Relaxed structures: HO

Biaxial strain was applied to HO in the (110) plane. Positive strain is tensile. The atoms and the rest of the lattice relaxed, so that the only stress is the imposed one.

HO (P41212), +0.8% biaxial strain in the (110) plane, relaxed in HSE06+D3 (VASP):
{"group": "C222_1", "cell": {"a": 5.671, "b": 5.741, "c": 7.684}, "sites": [["H", "8c", 0.1166, 0.3188, 0.8746], ["H", "8c", 0.18, 0.1157, 0.1248], ["O", "8c", 0.0609, 0.1176, 0.0303], ["O", "8c", 0.1187, 0.4377, 0.781]]}

HO (P41212), +0.8% biaxial strain in the (110) plane, relaxed in rVV10 (our DFT code):
{"group": "C222_1", "cell": {"a": 5.614, "b": 5.689, "c": 7.697}, "sites": [["H", "8c", 0.1173, 0.327, 0.876], ["H", "8c", 0.1721, 0.1165, 0.1262], ["O", "8c", 0.0473, 0.1227, 0.0323], ["O", "8c", 0.1239, 0.4517, 0.7833]]}

HO (P41212), +0.8% biaxial strain in the (110) plane, relaxed in r2SCAN+D3(BJ) (our DFT code):
{"group": "C222_1", "cell": {"a": 5.571, "b": 5.644, "c": 7.624}, "sites": [["H", "8c", 0.1182, 0.3286, 0.8741], ["H", "8c", 0.1708, 0.1174, 0.1242], ["O", "8c", 0.047, 0.1213, 0.0307], ["O", "8c", 0.1224, 0.4523, 0.7817]]}

HO (P41212), +1.6% biaxial strain in the (110) plane, relaxed in HSE06+D3 (VASP):
{"group": "C222_1", "cell": {"a": 5.647, "b": 5.787, "c": 7.745}, "sites": [["H", "8c", 0.1177, 0.3173, 0.8733], ["H", "8c", 0.1802, 0.116, 0.1237], ["O", "8c", 0.0617, 0.1171, 0.0291], ["O", "8c", 0.1193, 0.4353, 0.7806]]}

HO (P41212), +1.6% biaxial strain in the (110) plane, relaxed in rVV10 (our DFT code):
{"group": "C222_1", "cell": {"a": 5.585, "b": 5.735, "c": 7.758}, "sites": [["H", "8c", 0.1184, 0.3259, 0.8749], ["H", "8c", 0.1723, 0.1166, 0.1251], ["O", "8c", 0.048, 0.1221, 0.0312], ["O", "8c", 0.1246, 0.4497, 0.7831]]}

HO (P41212), +1.6% biaxial strain in the (110) plane, relaxed in r2SCAN+D3(BJ) (our DFT code):
{"group": "C222_1", "cell": {"a": 5.544, "b": 5.689, "c": 7.685}, "sites": [["H", "8c", 0.1191, 0.3277, 0.873], ["H", "8c", 0.171, 0.1176, 0.1232], ["O", "8c", 0.0478, 0.1207, 0.0296], ["O", "8c", 0.123, 0.4506, 0.7815]]}

HO (P41212), +2.4% biaxial strain in the (110) plane, relaxed in HSE06+D3 (VASP) (doubtful: two programs disagree under rVV10):
{"group": "C222_1", "cell": {"a": 5.624, "b": 5.832, "c": 7.806}, "sites": [["H", "8c", 0.1187, 0.3157, 0.8722], ["H", "8c", 0.1804, 0.1164, 0.1225], ["O", "8c", 0.0625, 0.1165, 0.028], ["O", "8c", 0.1198, 0.4327, 0.7802]]}

HO (P41212), +2.4% biaxial strain in the (110) plane, relaxed in rVV10 (our DFT code) (doubtful: two programs disagree under rVV10):
{"group": "C222_1", "cell": {"a": 5.555, "b": 5.78, "c": 7.819}, "sites": [["H", "8c", 0.1195, 0.3246, 0.8737], ["H", "8c", 0.1724, 0.1168, 0.1241], ["O", "8c", 0.0487, 0.1216, 0.0301], ["O", "8c", 0.1253, 0.4476, 0.7828]]}

HO (P41212), +2.4% biaxial strain in the (110) plane, relaxed in r2SCAN+D3(BJ) (our DFT code) (doubtful: two programs disagree under rVV10):
{"group": "C222_1", "cell": {"a": 5.518, "b": 5.733, "c": 7.745}, "sites": [["H", "8c", 0.1201, 0.3265, 0.8718], ["H", "8c", 0.1713, 0.1177, 0.1221], ["O", "8c", 0.0486, 0.1202, 0.0285], ["O", "8c", 0.1236, 0.4486, 0.7812]]}

HO (P41212), +2.4% biaxial strain in the (110) plane, relaxed in LDA (SIESTA):
{"group": "C222_1", "cell": {"a": 5.265, "b": 5.475, "c": 7.199}, "sites": [["H", "8c", 0.116, 0.295, 0.8965], ["H", "8c", 0.2009, 0.114, 0.1481], ["O", "8c", 0.0617, 0.122, 0.0373], ["O", "8c", 0.1253, 0.4346, 0.7904]]}

HO (P41212), +2.4% biaxial strain in the (110) plane, other dimensions held, relaxed in HSE06+D3 (VASP):
{"group": "C222_1", "cell": {"a": 5.696, "b": 5.832, "c": 7.806}, "sites": [["H", "8c", 0.1177, 0.3154, 0.8721], ["H", "8c", 0.1819, 0.1162, 0.1222], ["O", "8c", 0.0647, 0.1164, 0.0284], ["O", "8c", 0.1185, 0.4321, 0.7798]]}

HO (P41212), +2.4% biaxial strain in the (110) plane, other dimensions held, relaxed in rVV10 (our DFT code):
{"group": "C222_1", "cell": {"a": 5.644, "b": 5.78, "c": 7.819}, "sites": [["H", "8c", 0.1181, 0.3242, 0.8736], ["H", "8c", 0.1738, 0.1164, 0.1238], ["O", "8c", 0.0508, 0.1213, 0.0307], ["O", "8c", 0.1235, 0.4466, 0.7823]]}

HO (P41212), +2.4% biaxial strain in the (110) plane, other dimensions held, relaxed in r2SCAN+D3(BJ) (our DFT code):
{"group": "C222_1", "cell": {"a": 5.599, "b": 5.733, "c": 7.745}, "sites": [["H", "8c", 0.1188, 0.3261, 0.8717], ["H", "8c", 0.1723, 0.1173, 0.1219], ["O", "8c", 0.0503, 0.1199, 0.0291], ["O", "8c", 0.1221, 0.4476, 0.7808]]}
